NaTi6Cr2O13 (R-3)

The starting structure is that of NaTi8O13 (R-3), with the Ti on one of its sites replaced by Cr.

Method
VASP relaxed the atoms and the lattice in PBE+U, with PBE PAW potentials (O, Na_pv, Ti_pv, Cr_pv), a 520 eV cutoff, Gaussian smearing of 0.05 eV, U = 3.7 eV on Cr d and 4×4×4 k-points along the computed cell's own vectors. r2SCAN was run once at that geometry, with no U, from the same starting spins. Its potential for Cr has the 3p shell in the core. The spins are collinear and spin–orbit coupling is left out, so no moment has an orbital part. An atom's moment is the part within a sphere round it, so the atoms' moments needn't add up to the cell's. In a test, such moments on V to Ni lay typically 0.2 to 0.4 μB from measured ordered moments. In a test, a search of spin orders like the one below ended with antiparallel spins for three in four known antiferromagnets, and with parallel ones for seven in eight ferromagnets.

Computing times, on virtual CPUs of a shared Intel Xeon server
Method | k-points | Work | Runs | Total CPU time
PBE+U (VASP) | 4×4×4 | 1 cell of 22 atoms, relaxed | 7 | 1.7 h
r2SCAN (VASP) | 4×4×4 | 1 cell of 22 atoms, fixed geometry | 1 | 33 min
A total includes any relaxation, mostly from another method's geometry, and further runs for band edges, spin states, other properties or references, whose cells and meshes can differ.

In a metal, r2SCAN tends to overstate moments. The PBE+U formation energy is against the pure elements, each relaxed by the same method but with no U on Cr. It includes the fitted corrections of Wang et al. (2021) that the Materials Project uses: −0.687 eV for each O and −1.999 eV for each Cr. In a test on known compounds, such values lay typically 0.05 eV per atom from measured enthalpies, and over 0.18 in one case of ten. It doesn't show whether the crystal is stable against other compounds.

Structure
The crystal is trigonal (R-3). Its 22-atom cell in fractional coordinates:
a, b, c = 6.49, 6.49, 6.49 Å; α, β, γ = 73.96°, 73.96°, 73.96°
O 0 0 0
O 0.1797 0.2529 0.5859
O 0.5859 0.1797 0.2529
O 0.2529 0.5859 0.1797
O 0.8203 0.7471 0.4141
O 0.4141 0.8203 0.7471
O 0.7471 0.4141 0.8203
O 0.3573 0.211 0.9546
O 0.9546 0.3573 0.211
O 0.211 0.9546 0.3573
O 0.6427 0.789 0.0454
O 0.0454 0.6427 0.789
O 0.789 0.0454 0.6427
Na 0.5 0.5 0.5
Ti 0.681 0.1284 0.948
Ti 0.948 0.681 0.1284
Ti 0.1284 0.948 0.681
Ti 0.319 0.8716 0.052
Ti 0.052 0.319 0.8716
Ti 0.8716 0.052 0.319
Cr 0.2672 0.2672 0.2672
Cr 0.7328 0.7328 0.7328

Spin moments in μB, in the same order of atoms:
PBE+U: 0.00 −0.01 −0.01 −0.01 0.01 0.01 0.01 −0.01 −0.01 −0.01 0.01 0.01 0.01 0.00 −0.01 −0.01 −0.01 0.01 0.01 0.01 2.89 −2.89
r2SCAN: 0.00 0.00 0.00 0.00 0.00 0.00 0.00 0.00 0.00 0.00 0.00 0.00 0.00 0.00 −0.04 −0.04 −0.04 0.04 0.04 0.04 2.79 −2.79

Results
Net spin moment of the 22-atom cell: PBE+U gives 0.00 μB, r2SCAN gives 0.00 μB
Formation energy: PBE+U gives −2.996 eV/atom
Volume: PBE+U gives 11.21 Å³ per atom

In PBE+U the state given has antiparallel spins that cancel, and no gap or one of under 0.1 eV. Its spins started with sizes of 4 μB on Cr. The crystal was first relaxed from a start with parallel spins, and one other pattern of signs was then tried at that geometry. That lay 2 meV per atom of Cr below the first state, so it was relaxed in its turn and is the one given. The first had parallel spins, with a net moment of 5.98 μB for this cell. So small a difference leaves the true order open. The relaxation kept the symmetry of the atoms and their starting spins. Any distortions of under 0.02 Å were then averaged out.